Relaxed structures: Y2Se3

One point defect at a time was put into Y2Se3: Se vacancy (site 1 of 2); Y vacancy (site 3 of 3). The perfect cell has 30 atoms. Its lattice was held, and the atoms relaxed.

Y2Se3 (C2/m), relaxed in r2SCAN:
{"group": "C2/m", "cell": {"a": 7.103, "b": 12.288, "c": 7.036, "beta": 109.52}, "sites": [["Se", "4i", 0.2393, 0.5, 0.2448], ["Se", "8j", 0.249, 0.3372, 0.7569], ["Y", "2a", 0, 0, 0], ["Y", "2d", 0, 0.5, 0.5], ["Y", "4g", 0, 0.3317, 0]]}

Y2Se3 (C2/m), relaxed in PBEsol:
{"group": "C2/m", "cell": {"a": 7.0, "b": 12.114, "c": 6.942, "beta": 109.5}, "sites": [["Se", "4i", 0.2433, 0.5, 0.2478], ["Se", "8j", 0.2492, 0.3359, 0.7535], ["Y", "2a", 0, 0, 0], ["Y", "2d", 0, 0.5, 0.5], ["Y", "4g", 0, 0.332, 0]]}

A neutral Se vacancy (site 1 of 2) in Y2Se3 (C2/m), 30-atom cell, spin-polarized, relaxed in r2SCAN:
29
Lattice="-1.1985 -6.1439 -6.632 -1.1985 6.1439 -6.632 9.4559 0 -6.6279" pbc="T T T"
Se 3.517 -1.976 -14.869
Se 0.027 0 -14.885
Se 3.517 1.976 -14.869
Y 4.71 -4.077 -13.274
Y 4.71 4.077 -13.274
Y 4.534 0 -13.132
Se 5.935 -1.98 -11.692
Se 5.935 1.98 -11.692
Se -1.183 -1.985 -11.608
Se 2.245 0 -11.602
Se -1.183 1.985 -11.608
Y 0.024 0 -9.953
Y 7.1 0 -9.945
Se 1.113 -2.008 -8.257
Se 8.26 -2.032 -8.26
Se 4.785 0 -8.273
Se 1.113 2.008 -8.257
Se 8.26 2.032 -8.26
Y 2.344 -4.049 -6.659
Y 2.344 4.049 -6.659
Y -1.148 -2.159 -6.561
Y 2.363 0 -6.646
Y -1.148 2.159 -6.561
Se -0.087 0 -5.052
Se 3.564 -2.007 -5.026
Se 7.045 0 -5.012
Se 3.564 2.007 -5.026
Y 4.722 0 -3.333
Y 0.001 0 -0.022

A neutral Se vacancy (site 1 of 2) in Y2Se3 (C2/m), 30-atom cell, spin-polarized, relaxed in PBEsol:
29
Lattice="-1.1808 -6.057 -6.5441 -1.1808 6.057 -6.5441 9.3187 0 -6.5405" pbc="T T T"
Se 6.969 -4.037 -14.715
Se 3.479 -1.967 -14.702
Se 0.004 0 -14.713
Se 3.479 1.967 -14.702
Se 6.969 4.037 -14.715
Y 4.64 -4.025 -13.097
Y 4.64 4.025 -13.097
Y 4.494 0 -12.989
Se 5.83 -1.971 -11.506
Se 5.83 1.971 -11.506
Se -1.168 -1.969 -11.432
Se 2.244 0 -11.44
Se -1.168 1.969 -11.432
Y 0.034 0 -9.831
Y 6.989 0 -9.811
Se 1.098 -1.995 -8.168
Se 4.688 0 -8.18
Se 1.098 1.995 -8.168
Y 2.314 -3.998 -6.578
Y 2.323 0 -6.556
Y 2.314 3.998 -6.578
Y -1.138 -2.129 -6.461
Y -1.138 2.129 -6.461
Se -0.068 0 -4.959
Se 3.498 -1.995 -4.937
Se 6.963 0 -4.927
Se 3.498 1.995 -4.937
Y 4.653 0 -3.293
Y 0 0 -0.023

A neutral Y vacancy (site 3 of 3) in Y2Se3 (C2/m), 30-atom cell, spin-polarized, relaxed in r2SCAN:
29
Lattice="-1.1985 -6.1439 -6.632 -1.1985 6.1439 -6.632 9.4559 0 -6.6279" pbc="T T T"
Se 7.144 -0.072 -14.975
Se 3.407 1.957 -14.873
Se 6.895 -4.043 -14.73
Se 3.3 -1.982 -14.506
Y 4.747 0.025 -13.286
Y 8.247 -2.03 -13.167
Y 8.003 -6.028 -13.141
Y 4.515 -4.008 -12.994
Se 6.049 2.104 -11.781
Se 2.423 0.11 -11.558
Se -1.235 2.003 -11.58
Se 5.92 -1.91 -11.549
Se 5.748 6.041 -11.527
Y 0.044 -0.121 -10.004
Y 7.03 0.171 -9.934
Y 3.51 5.906 -9.831
Se 1.188 1.811 -8.478
Se 8.182 -1.884 -8.275
Se 1.094 -2.085 -8.203
Se 4.756 0.107 -8.183
Se 1.041 5.863 -7.9
Y -1.128 2.09 -6.94
Y 5.833 -2.08 -6.705
Y 2.306 -4.068 -6.57
Y 2.332 0.056 -6.601
Se 0.738 4.43 -5.974
Se 3.528 -2.079 -5.026
Se -0.119 0.176 -5.05
Se 3.488 1.754 -4.707

A neutral Y vacancy (site 3 of 3) in Y2Se3 (C2/m), 30-atom cell, spin-polarized, relaxed in PBEsol:
29
Lattice="-1.1808 -6.057 -6.5441 -1.1808 6.057 -6.5441 9.3187 0 -6.5405" pbc="T T T"
Se 7.023 -0.079 -14.79
Se 3.378 1.942 -14.706
Se 6.793 -3.963 -14.536
Se 3.172 -1.963 -14.24
Y 4.672 0.033 -13.092
Y 7.898 -5.951 -12.974
Y 8.133 -1.995 -12.981
Y 1.1 2.025 -13.034
Y 4.457 -3.958 -12.793
Se 5.963 2.103 -11.613
Se 2.294 3.992 -11.49
Se 5.829 -1.89 -11.362
Se 2.39 0.097 -11.403
Se -1.218 1.976 -11.407
Se 5.684 5.943 -11.35
Y 0.043 -0.141 -9.893
Y 6.929 0.186 -9.799
Y 3.453 5.814 -9.69
Se 1.194 1.796 -8.393
Se 8.074 -1.864 -8.2
Se 1.088 -2.07 -8.109
Se 4.67 0.131 -8.089
Se 1.021 5.791 -7.865
Y -1.112 2.059 -6.857
Y 5.747 -2.041 -6.629
Y 2.296 0.045 -6.514
Se 0.772 4.346 -5.945
Se -0.101 0.19 -4.964
Se 3.409 1.743 -4.611
